Relaxed structures: LiSbS

Films of LiSbS with (010) faces were cut to different thicknesses. Each has the bulk's composition, and bare surfaces. Indices refer to the conventional cell of the ordered crystal (P21/m). On the tetragonal axes of the simpler crystal in which S and Sb aren't told apart, (010) is of the type {100}. The in-plane lattice was held at the bulk's, and all atoms relaxed.

LiSbS (P21/m), relaxed in N12 (VASP):
{"group": "P2_1/m", "cell": {"a": 4.448, "b": 4.36, "c": 7.06, "beta": 91.36}, "sites": [["Li", "2e", 0.2493, 0.75, 0.0031], ["S", "2e", 0.2451, 0.25, 0.8505], ["Sb", "2e", 0.2162, 0.25, 0.5096]]}

LiSbS (P21/m), relaxed in HSE06 (our DFT code):
{"group": "P2_1/m", "cell": {"a": 4.497, "b": 4.377, "c": 7.136, "beta": 91.33}, "sites": [["Li", "2e", 0.2494, 0.75, 0.0045], ["S", "2e", 0.2451, 0.25, 0.8496], ["Sb", "2e", 0.2138, 0.25, 0.5097]]}

The (010) surface of LiSbS (P21/m), 6.5 Å film, relaxed in r2SCAN (our DFT code):
9
Lattice="7.1416 -0.0377 0 -0.0588 4.4887 0 0 0 17.355" pbc="T T F"
S 1.006 3.371 6.467
Li 0.197 1.12 6.604
Sb 3.408 3.387 6.568
Sb 3.547 1.12 8.678
S 6.003 1.088 8.678
Li 7.016 3.333 8.678
Li 0.197 1.12 10.751
Sb 3.408 3.387 10.787
S 1.006 3.371 10.888

The (010) surface of LiSbS (P21/m), 6.5 Å film, relaxed in PBEsol (our DFT code):
9
Lattice="7.0709 0.0001 0 -0.0349 4.4074 0 0 0 17.355" pbc="T T F"
S 1.017 3.316 6.468
Li 0.182 1.108 6.615
Sb 3.42 3.33 6.588
Sb 3.48 1.12 8.678
S 5.942 1.106 8.678
Li 6.984 3.313 8.678
Li 0.182 1.108 10.74
Sb 3.42 3.33 10.768
S 1.017 3.316 10.887

The (010) surface of LiSbS (P21/m), 6.5 Å film, relaxed in N12 (VASP):
9
Lattice="7.0617 -0.0572 0 -0.0707 4.4464 0 0 0 17.355" pbc="T T F"
S 0.973 3.337 6.48
Sb 3.349 3.352 6.586
Li 0.216 1.106 6.651
Sb 3.507 1.1 8.678
S 5.934 1.055 8.678
Li 6.922 3.279 8.678
Li 0.216 1.106 10.704
Sb 3.349 3.352 10.769
S 0.973 3.337 10.875

The (010) surface of LiSbS (P21/m), 6.5 Å film, relaxed in HSE06 (our DFT code):
9
Lattice="7.1391 -0.0558 0 -0.0702 4.4938 0 0 0 17.355" pbc="T T F"
S 0.963 3.375 6.453
Li 0.207 1.121 6.595
Sb 3.361 3.386 6.577
Sb 3.6 1.11 8.678
S 6.032 1.068 8.678
Li 7.031 3.315 8.678
Li 0.207 1.121 10.76
Sb 3.361 3.386 10.778
S 0.963 3.375 10.902

The (010) surface of LiSbS (P21/m), 10.9 Å film, relaxed in r2SCAN (our DFT code):
15
Lattice="7.1416 -0.0377 0 -0.0588 4.4887 0 0 0 21.7101" pbc="T T F"
S 0.982 3.37 6.419
Li 0.198 1.12 6.538
Sb 3.387 3.369 6.681
Sb 3.612 1.103 8.644
S 6.047 1.089 8.634
Li 7.057 3.335 8.636
Li 0.002 1.128 10.855
S 1.018 3.377 10.855
Sb 3.451 3.374 10.855
Sb 3.612 1.103 13.067
S 6.047 1.089 13.076
Li 7.057 3.335 13.074
Sb 3.387 3.369 15.029
Li 0.198 1.12 15.172
S 0.982 3.37 15.291

The (010) surface of LiSbS (P21/m), 10.9 Å film, relaxed in PBEsol (our DFT code):
15
Lattice="7.0709 0.0001 0 -0.0349 4.4074 0 0 0 21.7101" pbc="T T F"
S 0.987 3.314 6.422
Li 0.175 1.105 6.561
Sb 3.387 3.318 6.713
S 5.986 1.105 8.649
Li 7.021 3.313 8.646
Sb 3.542 1.109 8.678
Li 0.008 1.107 10.855
S 1.054 3.316 10.855
Sb 3.492 3.319 10.855
Sb 3.542 1.109 13.032
S 5.986 1.105 13.061
Li 7.021 3.313 13.064
Sb 3.387 3.318 14.997
Li 0.175 1.105 15.149
S 0.987 3.314 15.288

The (010) surface of LiSbS (P21/m), 10.9 Å film, relaxed in N12 (VASP):
15
Lattice="7.0617 -0.0572 0 -0.0707 4.4464 0 0 0 21.7101" pbc="T T F"
S 0.955 3.337 6.448
Li 0.215 1.107 6.595
Sb 3.331 3.335 6.72
Sb 3.574 1.083 8.668
S 5.982 1.056 8.65
Li 6.964 3.282 8.651
Li -0.004 1.112 10.855
S 0.986 3.341 10.855
Sb 3.391 3.34 10.855
Sb 3.574 1.083 13.042
S 5.982 1.056 13.06
Li 6.964 3.282 13.06
Sb 3.331 3.335 14.99
Li 0.215 1.107 15.115
S 0.955 3.337 15.262

The (010) surface of LiSbS (P21/m), 10.9 Å film, relaxed in HSE06 (our DFT code):
15
Lattice="7.1391 -0.0558 0 -0.0702 4.4938 0 0 0 21.7101" pbc="T T F"
S 0.973 3.369 6.455
Li 0.218 1.116 6.578
Sb 3.371 3.372 6.717
Sb 3.615 1.098 8.682
S 6.039 1.071 8.653
Li 7.035 3.318 8.651
Li 0.005 1.129 10.855
S 1 3.381 10.855
Sb 3.422 3.374 10.855
Sb 3.615 1.098 13.028
S 6.039 1.071 13.057
Li 7.035 3.318 13.059
Sb 3.371 3.372 14.993
Li 0.218 1.116 15.132
S 0.973 3.369 15.255

The (010) surface of LiSbS (P21/m), 15.2 Å film, relaxed in r2SCAN (our DFT code):
21
Lattice="7.1416 -0.0377 0 -0.0588 4.4887 0 0 0 26.0651" pbc="T T F"
S 1.007 3.361 6.411
Li 0.218 1.111 6.519
Sb 3.415 3.37 6.676
Sb 3.626 1.1 8.629
S 6.059 1.082 8.612
Li 7.072 3.329 8.616
Li -0.01 1.128 10.833
S 1.006 3.377 10.838
Sb 3.435 3.377 10.938
Sb 3.579 1.097 13.033
S 6.017 1.093 13.033
Li 7.032 3.341 13.033
Sb 3.435 3.377 15.127
Li -0.01 1.128 15.232
S 1.006 3.377 15.227
Sb 3.626 1.1 17.436
Li 7.072 3.329 17.449
S 6.059 1.082 17.453
Sb 3.415 3.37 19.389
Li 0.218 1.111 19.546
S 1.007 3.361 19.654

The (010) surface of LiSbS (P21/m), 15.2 Å film, relaxed in PBEsol (our DFT code):
21
Lattice="7.0709 0.0001 0 -0.0349 4.4074 0 0 0 26.0651" pbc="T T F"
S 1.005 3.309 6.432
Li 0.189 1.1 6.555
Sb 3.402 3.318 6.758
S 6 1.101 8.645
Li 7.032 3.308 8.642
Sb 3.564 1.108 8.72
S 1.038 3.314 10.847
Li -0.004 1.106 10.851
Sb 3.472 3.319 10.96
Sb 3.505 1.108 13.033
S 5.956 1.106 13.033
Li 6.999 3.313 13.033
Sb 3.472 3.319 15.105
Li -0.004 1.106 15.214
S 1.038 3.314 15.218
Sb 3.564 1.108 17.345
S 6 1.101 17.42
Li 7.032 3.308 17.423
Sb 3.402 3.318 19.307
Li 0.189 1.1 19.51
S 1.005 3.309 19.633

The (010) surface of LiSbS (P21/m), 15.2 Å film, relaxed in N12 (VASP):
21
Lattice="7.0617 -0.0572 0 -0.0707 4.4464 0 0 0 26.0651" pbc="T T F"
S 0.99 3.328 6.469
Li 0.245 1.098 6.603
Sb 3.367 3.338 6.743
Sb 3.593 1.078 8.688
S 5.998 1.05 8.651
Li 6.984 3.276 8.66
Li 7.042 1.054 10.859
S 0.976 3.341 10.864
Sb 3.378 3.349 10.965
Sb 3.512 1.074 13.033
S 5.927 1.059 13.033
Li 6.921 3.286 13.033
Sb 3.378 3.349 15.1
Li 7.042 1.054 15.206
S 0.976 3.341 15.201
Sb 3.593 1.078 17.378
S 5.998 1.05 17.414
Li 6.984 3.276 17.405
Sb 3.367 3.338 19.322
Li 0.245 1.098 19.462
S 0.99 3.328 19.596

The (010) surface of LiSbS (P21/m), 15.2 Å film, relaxed in HSE06 (our DFT code):
21
Lattice="7.1391 -0.0558 0 -0.0702 4.4938 0 0 0 26.0651" pbc="T T F"
S 1.004 3.36 6.469
Li 0.242 1.107 6.587
Sb 3.402 3.372 6.762
S 6.042 1.065 8.645
Li 7.039 3.314 8.647
Sb 3.613 1.081 8.673
Li -0.001 1.129 10.841
S 0.995 3.382 10.858
Sb 3.414 3.392 10.98
Sb 3.6 1.078 13.033
S 6.022 1.076 13.033
Li 7.015 3.327 13.033
Sb 3.414 3.392 15.085
Li -0.001 1.129 15.225
S 0.995 3.382 15.207
Sb 3.613 1.081 17.392
S 6.042 1.065 17.42
Li 7.039 3.314 17.418
Sb 3.402 3.372 19.303
Li 0.242 1.107 19.478
S 1.004 3.36 19.597

The (010) surface of LiSbS (P21/m), 19.6 Å film, relaxed in r2SCAN (our DFT code):
27
Lattice="7.1416 -0.0377 0 -0.0588 4.4887 0 0 0 30.4201" pbc="T T F"
S 1.025 3.353 6.379
Li 0.232 1.102 6.496
Sb 3.433 3.366 6.645
Sb 3.623 1.08 8.576
S 6.061 1.075 8.58
Li 7.079 3.323 8.582
Li -0.009 1.122 10.798
S 1.013 3.374 10.815
Sb 3.438 3.4 10.978
Sb 3.597 1.085 13.023
S 6.03 1.092 13.007
Li 7.043 3.341 13.005
Li 7.124 1.096 15.21
S 0.993 3.386 15.21
Sb 3.423 3.411 15.21
Sb 3.597 1.085 17.397
S 6.03 1.092 17.413
Li 7.043 3.341 17.415
Sb 3.438 3.4 19.442
Li -0.009 1.122 19.622
S 1.013 3.374 19.605
Sb 3.623 1.08 21.844
S 6.061 1.075 21.84
Li 7.079 3.323 21.838
Sb 3.433 3.366 23.775
Li 0.232 1.102 23.925
S 1.025 3.353 24.041

The (010) surface of LiSbS (P21/m), 19.6 Å film, relaxed in PBEsol (our DFT code):
27
Lattice="7.0709 0.0001 0 -0.0349 4.4074 0 0 0 30.4201" pbc="T T F"
S 1.006 3.307 6.4
Li 0.186 1.098 6.536
Sb 3.401 3.315 6.752
S 5.987 1.099 8.621
Li 7.026 3.306 8.607
Sb 3.545 1.105 8.697
Li -0.004 1.104 10.816
S 1.04 3.312 10.818
Sb 3.469 3.317 11.01
S 5.993 1.105 13.018
Li 7.031 3.313 13.011
Sb 3.554 1.104 13.056
Li -0.002 1.108 15.21
S 1.033 3.317 15.21
Sb 3.469 3.318 15.21
Sb 3.554 1.104 17.364
S 5.993 1.105 17.403
Li 7.031 3.313 17.409
Sb 3.469 3.317 19.41
Li -0.004 1.104 19.604
S 1.04 3.312 19.602
Sb 3.545 1.105 21.724
S 5.987 1.099 21.799
Li 7.026 3.306 21.813
Sb 3.401 3.315 23.668
Li 0.186 1.098 23.884
S 1.006 3.307 24.02

The (010) surface of LiSbS (P21/m), 19.6 Å film, relaxed in N12 (VASP):
27
Lattice="7.0617 -0.0572 0 -0.0707 4.4464 0 0 0 30.4201" pbc="T T F"
S 1.004 3.32 6.43
Li 0.258 1.09 6.577
Sb 3.384 3.329 6.706
S 6 1.044 8.616
Sb 3.589 1.052 8.629
Li 6.991 3.271 8.62
Li -0.018 1.108 10.821
S 0.982 3.34 10.838
Sb 3.38 3.373 11.004
Sb 3.556 1.059 13.039
S 5.962 1.057 13.017
Li 6.953 3.287 13.015
Li 7.026 1.066 15.21
S 0.955 3.357 15.21
Sb 3.358 3.386 15.21
Sb 3.556 1.059 17.381
S 5.962 1.057 17.404
Li 6.953 3.287 17.405
Sb 3.38 3.373 19.416
Li -0.018 1.108 19.599
S 0.982 3.34 19.582
S 6 1.044 21.804
Sb 3.589 1.052 21.791
Li 6.991 3.271 21.8
Sb 3.384 3.329 23.714
Li 0.258 1.09 23.844
S 1.004 3.32 23.99

The (010) surface of LiSbS (P21/m), 19.6 Å film, relaxed in HSE06 (our DFT code):
27
Lattice="7.1391 -0.0558 0 -0.0702 4.4938 0 0 0 30.4201" pbc="T T F"
S 1.024 3.349 6.431
Li 0.261 1.095 6.553
Sb 3.426 3.366 6.7
Sb 3.639 1.054 8.621
S 6.068 1.053 8.614
Li 7.071 3.304 8.62
Li -0.007 1.125 10.825
S 0.997 3.382 10.846
Sb 3.414 3.417 11.015
Sb 3.587 1.058 13.025
S 6.013 1.076 13.017
Li 7.011 3.329 13.018
Li 7.111 1.081 15.21
S 0.971 3.394 15.21
Sb 3.392 3.449 15.21
Sb 3.587 1.058 17.395
S 6.013 1.076 17.403
Li 7.011 3.329 17.402
Sb 3.414 3.417 19.405
Li -0.007 1.125 19.595
S 0.997 3.382 19.574
Sb 3.639 1.054 21.799
S 6.068 1.053 21.806
Li 7.071 3.304 21.801
Sb 3.426 3.366 23.72
Li 0.261 1.095 23.867
S 1.024 3.349 23.99
